Relaxed structures: Ru2O5

In Ru2O5, one O atom in 20 (site 3 of 3) was replaced by C, N or Cl. All runs used one cell of 28 atoms, in which the atoms and the lattice relaxed.

Ru2O5 (started in C2/c), relaxed in HSE06:
{"group": "P-1", "cell": {"a": 4.642, "b": 5.259, "c": 6.476, "alpha": 78.9, "beta": 69.0, "gamma": 90.0}, "sites": [["O", "2i", 0.0417, 0.4731, 0.7997], ["O", "2i", 0.1585, 0.9731, 0.7998], ["O", "2i", 0.2221, 0.8735, 0.4038], ["O", "2i", 0.3742, 0.3735, 0.4038], ["O", "2i", 0.4163, 0.25, 0], ["Ru", "2i", 0.1007, 0.2175, 0.281], ["Ru", "2i", 0.3816, 0.2825, 0.719]]}

Ru2O5 (started in C2/c), relaxed in HSE12:
{"group": "P-1", "cell": {"a": 4.588, "b": 5.319, "c": 6.432, "alpha": 79.44, "beta": 69.13, "gamma": 90.0}, "sites": [["O", "2i", 0.0522, 0.4905, 0.8017], ["O", "2i", 0.146, 0.9902, 0.8021], ["O", "2i", 0.2305, 0.8774, 0.4053], ["O", "2i", 0.3641, 0.3772, 0.4054], ["O", "2i", 0.4284, 0.2502, 0], ["Ru", "2i", 0.0996, 0.2112, 0.279], ["Ru", "2i", 0.3785, 0.2887, 0.7211]]}

C substituting for O (site 3 of 3) in Ru2O5 (C2/c), 1 in 20, relaxed in r2SCAN:
28
Lattice="6.1075 2.3339 -0.0457 -1.1604 4.7586 5.1697 -1.1186 -4.686 5.1132" pbc="T T T"
Ru 1.426 1.144 1.41
O 3.246 0.369 1.842
O 0.702 -0.279 2.337
O 4.255 2.638 2.677
O 1.71 1.979 3.24
Ru 3.534 1.244 3.659
O 5.208 0.41 3.788
Ru 0.766 -1.129 3.955
O -0.855 2.77 3.967
Ru 0.737 3.522 4.053
O 2.64 -0.324 4.432
O 2.619 4.32 4.46
O 0.096 0.417 4.982
O 3.721 -2.67 5.225
O 3.715 2.096 5.281
O 1.185 -1.951 5.785
O 1.198 2.759 5.836
Ru 3.043 -1.203 6.165
Ru 3.08 3.564 6.225
O -1.381 -2.751 6.346
O -1.39 1.979 6.467
Ru 0.389 1.132 6.646
O 2.17 0.351 6.964
O -0.349 -0.267 7.595
O 3.086 2.707 7.817
C 0.591 2.165 8.544
Ru 2.202 1.297 8.736
O -0.968 0.386 10.042

C substituting for O (site 3 of 3) in Ru2O5 (C2/c), 1 in 20, relaxed in PBEsol:
28
Lattice="6.0746 2.328 -0.0408 -1.1511 4.749 5.1503 -1.1056 -4.6819 5.0999" pbc="T T T"
Ru 1.421 1.143 1.411
O 3.232 0.365 1.836
O 0.692 -0.282 2.333
O 4.235 2.631 2.666
O 1.697 1.968 3.235
Ru 3.514 1.236 3.643
O 5.182 0.409 3.781
Ru 0.766 -1.117 3.955
O -0.861 2.761 3.962
Ru 0.744 3.517 4.046
O 2.628 -0.329 4.414
O 2.608 4.31 4.441
O 0.097 0.41 4.982
O 3.709 -2.672 5.206
O 3.706 2.088 5.264
O 1.186 -1.953 5.77
O 1.204 2.759 5.824
Ru 3.028 -1.21 6.14
Ru 3.062 3.552 6.203
O -1.366 -2.75 6.323
O -1.368 1.975 6.455
Ru 0.396 1.142 6.656
O 2.173 0.344 6.936
O -0.339 -0.278 7.575
O 3.085 2.69 7.797
C 0.582 2.154 8.506
Ru 2.213 1.277 8.7
O -0.956 0.38 10.014

C substituting for O (site 3 of 3) in Ru2O5 (C2/c), 1 in 20, relaxed in r2SCAN+D3(BJ):
28
Lattice="6.0912 2.3258 -0.0485 -1.1612 4.7459 5.1516 -1.116 -4.6749 5.0974" pbc="T T T"
Ru 1.421 1.141 1.401
O 3.238 0.37 1.831
O 0.695 -0.284 2.32
O 4.247 2.635 2.675
O 1.702 1.969 3.231
Ru 3.524 1.238 3.648
O 5.191 0.398 3.773
Ru 0.761 -1.128 3.939
O -0.861 2.755 3.954
Ru 0.731 3.51 4.034
O 2.631 -0.328 4.413
O 2.609 4.301 4.439
O 0.089 0.419 4.957
O 3.714 -2.67 5.216
O 3.707 2.083 5.271
O 1.18 -1.944 5.768
O 1.192 2.755 5.819
Ru 3.036 -1.201 6.146
Ru 3.068 3.554 6.206
O -1.378 -2.737 6.325
O -1.387 1.981 6.445
Ru 0.384 1.131 6.622
O 2.165 0.352 6.936
O -0.354 -0.275 7.559
O 3.079 2.703 7.8
C 0.583 2.153 8.517
Ru 2.195 1.287 8.708
O -0.974 0.387 9.998

C substituting for O (site 3 of 3) in Ru2O5 (C2/c), 1 in 20, relaxed in HSE06:
28
Lattice="6.0895 2.3065 -0.0352 -1.1664 4.7506 5.1722 -1.1001 -4.648 5.0935" pbc="T T T"
Ru 1.458 1.141 1.42
O 3.249 0.367 1.843
O 0.735 -0.229 2.364
O 4.263 2.585 2.647
O 1.728 2.03 3.237
Ru 3.537 1.28 3.624
O 5.228 0.405 3.784
Ru 0.769 -1.117 3.945
O -0.862 2.792 4.04
Ru 0.69 3.496 4.098
O 2.649 -0.277 4.405
O 2.584 4.282 4.513
O 0.107 0.448 4.978
O 3.683 -2.652 5.195
O 3.748 2.11 5.25
O 1.211 -1.916 5.739
O 1.172 2.714 5.86
Ru 3.075 -1.164 6.122
Ru 3.06 3.514 6.233
O -1.353 -2.743 6.276
O -1.416 1.964 6.476
Ru 0.379 1.07 6.624
O 2.165 0.315 6.993
O -0.361 -0.234 7.624
O 3.028 2.685 7.784
C 0.572 2.165 8.549
Ru 2.134 1.293 8.739
O -0.898 0.451 9.997

C substituting for O (site 3 of 3) in Ru2O5 (C2/c), 1 in 20, relaxed in HSE12:
28
Lattice="6.0828 2.2995 -0.0213 -1.1556 4.742 5.1658 -1.0865 -4.6362 5.0847" pbc="T T T"
Ru 1.464 1.14 1.439
O 3.262 0.371 1.863
O 0.756 -0.205 2.38
O 4.293 2.571 2.66
O 1.755 2.059 3.241
Ru 3.57 1.288 3.609
O 5.252 0.385 3.782
Ru 0.796 -1.129 3.954
O -0.86 2.799 4.06
Ru 0.678 3.484 4.114
O 2.662 -0.253 4.403
O 2.576 4.268 4.545
O 0.08 0.482 4.923
O 3.68 -2.636 5.174
O 3.775 2.095 5.249
O 1.23 -1.902 5.736
O 1.164 2.697 5.871
Ru 3.103 -1.147 6.11
O -1.343 -2.718 6.246
Ru 3.062 3.47 6.237
O -1.407 1.937 6.452
Ru 0.361 1.031 6.572
O 2.163 0.308 6.999
O -0.366 -0.228 7.617
O 3.037 2.689 7.787
C 0.587 2.142 8.556
Ru 2.124 1.271 8.75
O -0.855 0.469 9.984

N substituting for O (site 3 of 3) in Ru2O5 (C2/c), 1 in 20, relaxed in r2SCAN:
28
Lattice="6.0989 2.3402 -0.031 -1.1109 4.6795 5.1398 -1.1109 -4.6815 5.1416" pbc="T T T"
Ru 1.416 1.158 1.414
O 3.232 0.376 1.875
O 0.722 -0.309 2.33
O 4.271 2.651 2.738
O 1.754 1.955 3.228
Ru 3.584 1.204 3.683
O 5.261 0.397 3.79
Ru 0.871 -1.191 3.929
O -0.828 2.735 3.897
Ru 0.808 3.511 3.999
O 2.691 -0.371 4.45
O 2.659 4.278 4.466
O 0.193 0.292 4.951
O 3.696 -2.638 5.316
O 3.721 2.032 5.309
O 1.203 -1.96 5.807
O 1.197 2.716 5.798
Ru 3.025 -1.181 6.26
Ru 3.042 3.475 6.257
O -1.383 -2.739 6.424
O -1.39 1.929 6.431
Ru 0.305 1.138 6.581
O 2.12 0.373 7.017
O -0.377 -0.302 7.546
O 3.169 2.64 7.874
N 0.679 2.003 8.409
Ru 2.371 1.219 8.841
O -0.942 0.322 10.056

N substituting for O (site 3 of 3) in Ru2O5 (C2/c), 1 in 20, relaxed in PBEsol:
28
Lattice="6.073 2.3357 -0.0214 -1.0982 4.6703 5.1205 -1.0968 -4.6762 5.1261" pbc="T T T"
Ru 1.411 1.154 1.417
O 3.219 0.376 1.874
O 0.716 -0.308 2.332
O 4.259 2.645 2.733
O 1.752 1.946 3.222
Ru 3.572 1.197 3.672
O 5.245 0.389 3.788
Ru 0.873 -1.185 3.933
O -0.821 2.723 3.878
Ru 0.822 3.504 3.991
O 2.687 -0.376 4.438
O 2.657 4.269 4.45
O 0.197 0.288 4.947
O 3.693 -2.638 5.302
O 3.72 2.027 5.297
O 1.206 -1.959 5.791
O 1.206 2.716 5.783
Ru 3.018 -1.185 6.239
Ru 3.034 3.47 6.236
O -1.368 -2.734 6.403
O -1.373 1.935 6.416
Ru 0.313 1.147 6.581
O 2.125 0.372 6.998
O -0.372 -0.31 7.519
O 3.176 2.632 7.853
N 0.687 1.989 8.371
Ru 2.392 1.205 8.807
O -0.924 0.315 10.027

N substituting for O (site 3 of 3) in Ru2O5 (C2/c), 1 in 20, relaxed in r2SCAN+D3(BJ):
28
Lattice="6.085 2.3336 -0.032 -1.1098 4.6676 5.1223 -1.1084 -4.6706 5.1253" pbc="T T T"
O 4.8 2.033 0.182
Ru 1.411 1.157 1.406
O 3.224 0.378 1.866
O 0.715 -0.313 2.314
O 4.264 2.649 2.737
O 1.749 1.945 3.219
Ru 3.576 1.199 3.673
O 5.248 0.388 3.778
Ru 0.867 -1.189 3.913
O -0.829 2.719 3.883
Ru 0.805 3.5 3.982
O 2.685 -0.375 4.432
O 2.653 4.262 4.447
O 0.189 0.295 4.926
O 3.716 2.021 5.3
O 1.199 -1.952 5.789
O 1.193 2.713 5.781
Ru 3.018 -1.177 6.242
Ru 3.034 3.467 6.239
O -1.38 -2.726 6.403
O -1.388 1.932 6.411
Ru 0.301 1.138 6.558
O 2.115 0.376 6.992
O -0.383 -0.309 7.51
O 3.165 2.637 7.857
N 0.676 1.992 8.381
Ru 2.369 1.211 8.814
O -0.945 0.324 10.014

Cl substituting for O (site 3 of 3) in Ru2O5 (C2/c), 1 in 20, relaxed in r2SCAN:
28
Lattice="6.1391 2.31 0.0101 -1.171 4.8476 5.2579 -1.0538 -4.6979 5.1471" pbc="T T T"
Ru 1.432 1.126 1.453
O 3.259 0.329 1.938
O 0.668 -0.223 2.466
O 4.279 2.637 2.738
O 1.752 2.031 3.26
Ru 3.561 1.265 3.753
O -0.769 2.807 3.938
O 5.233 0.456 3.959
Ru 0.919 3.629 4.083
Ru 0.725 -0.929 4.157
O 2.609 -0.253 4.575
O 2.749 4.38 4.574
O -0.07 0.496 4.928
O 0.195 5.047 5.131
O 3.832 -2.659 5.3
O 3.721 2.127 5.372
O 1.209 -1.887 5.877
O 1.241 2.767 5.889
Ru 3.107 -1.189 6.284
O -1.32 -2.747 6.392
Ru 3.057 3.58 6.373
O -1.398 2.043 6.489
Ru 0.298 1.188 6.577
O 2.224 0.395 7.128
O -0.333 -0.256 7.571
O 3.252 2.702 7.974
Cl 0.534 2.026 8.659
Ru 2.694 1.239 8.962

Cl substituting for O (site 3 of 3) in Ru2O5 (C2/c), 1 in 20, relaxed in PBEsol:
28
Lattice="6.1055 2.3089 0.0168 -1.1549 4.8349 5.2354 -1.0428 -4.6945 5.1325" pbc="T T T"
Ru 1.432 1.133 1.459
O 3.249 0.336 1.931
O 0.668 -0.23 2.453
O 4.271 2.638 2.736
O 1.747 2.025 3.254
Ru 3.549 1.26 3.734
O -0.761 2.794 3.924
O 5.214 0.451 3.954
Ru 0.74 -0.937 4.142
Ru 0.914 3.621 4.077
O 2.606 -0.261 4.558
O 2.738 4.37 4.555
O -0.051 0.493 4.912
O 0.197 5.04 5.109
O 3.82 -2.655 5.293
O 3.714 2.122 5.355
O 1.217 -1.888 5.864
O 1.24 2.766 5.873
Ru 3.098 -1.189 6.263
Ru 3.045 3.57 6.347
O -1.301 -2.741 6.373
O -1.377 2.034 6.465
Ru 0.314 1.179 6.564
O 2.216 0.394 7.102
O -0.328 -0.268 7.548
O 3.233 2.696 7.949
Cl 0.526 1.995 8.646
Ru 2.674 1.232 8.93

Cl substituting for O (site 3 of 3) in Ru2O5 (C2/c), 1 in 20, relaxed in r2SCAN+D3(BJ):
28
Lattice="6.1237 2.3029 0.0082 -1.169 4.831 5.2386 -1.0519 -4.6857 5.1319" pbc="T T T"
Ru 1.425 1.123 1.446
O 3.251 0.331 1.928
O 0.66 -0.231 2.449
O 4.272 2.633 2.738
O 1.747 2.019 3.25
Ru 3.553 1.256 3.743
O 5.219 0.441 3.945
O -0.766 2.789 3.918
Ru 0.721 -0.931 4.141
Ru 0.916 3.616 4.063
O 2.601 -0.258 4.557
O 2.743 4.362 4.554
O -0.076 0.497 4.903
O 0.187 5.033 5.103
O 3.825 -2.657 5.292
O 3.716 2.114 5.362
O 1.204 -1.882 5.862
O 1.238 2.762 5.869
Ru 3.099 -1.187 6.267
O -1.318 -2.733 6.374
Ru 3.05 3.57 6.353
O -1.394 2.044 6.466
Ru 0.297 1.184 6.552
O 2.218 0.396 7.101
O -0.337 -0.263 7.536
O 3.247 2.699 7.956
Cl 0.531 2.012 8.632
Ru 2.687 1.23 8.934

Cl substituting for O (site 3 of 3) in Ru2O5 (C2/c), 1 in 20, relaxed in HSE06:
28
Lattice="6.133 2.3025 0.034 -1.1458 4.8224 5.2464 -1.0359 -4.674 5.1352" pbc="T T T"
Ru 1.399 1.121 1.459
O 3.258 0.328 2.004
O 0.66 -0.201 2.519
O 4.33 2.592 2.71
O 1.786 2.036 3.204
Ru 3.606 1.279 3.725
O 5.243 0.459 3.957
O -0.746 2.819 3.976
Ru 0.96 3.596 4.091
Ru 0.718 -0.89 4.182
O 2.601 -0.189 4.592
O 2.78 4.329 4.65
O -0.148 0.494 4.946
O 3.813 -2.571 5.238
O 0.287 5.004 5.215
O 3.803 2.1 5.336
O 1.22 -1.851 5.843
O 1.258 2.668 5.868
Ru 3.097 -1.199 6.235
O -1.266 -2.718 6.355
Ru 3.088 3.533 6.364
Ru 0.266 1.184 6.582
O 4.735 4.365 6.575
O 2.272 0.333 7.158
O -0.265 -0.205 7.593
O 3.245 2.643 7.875
Cl 0.579 2.042 8.644
Ru 2.74 1.211 8.924

Cl substituting for O (site 3 of 3) in Ru2O5 (C2/c), 1 in 20, relaxed in HSE12:
28
Lattice="6.1431 2.3042 0.0449 -1.1331 4.8121 5.2312 -1.0338 -4.6633 5.1176" pbc="T T T"
Ru 1.401 1.126 1.46
O 3.273 0.32 2.006
O 0.672 -0.211 2.518
O 4.339 2.563 2.702
O 1.804 2.032 3.186
Ru 3.626 1.288 3.733
O 5.256 0.47 3.96
O -0.737 2.819 3.966
Ru 0.982 3.588 4.084
Ru 0.715 -0.88 4.173
O 2.605 -0.161 4.575
O 2.807 4.305 4.666
O -0.164 0.511 4.927
O 3.817 -2.538 5.212
O 0.323 5.002 5.223
O 3.836 2.08 5.342
O 1.224 -1.832 5.818
O 1.264 2.646 5.858
Ru 3.099 -1.195 6.204
O -1.249 -2.712 6.342
Ru 3.095 3.549 6.361
Ru 0.251 1.188 6.558
O 4.744 4.38 6.588
O 2.293 0.312 7.141
O -0.238 -0.184 7.576
O 3.25 2.637 7.828
Cl 0.603 2.043 8.621
Ru 2.775 1.196 8.883
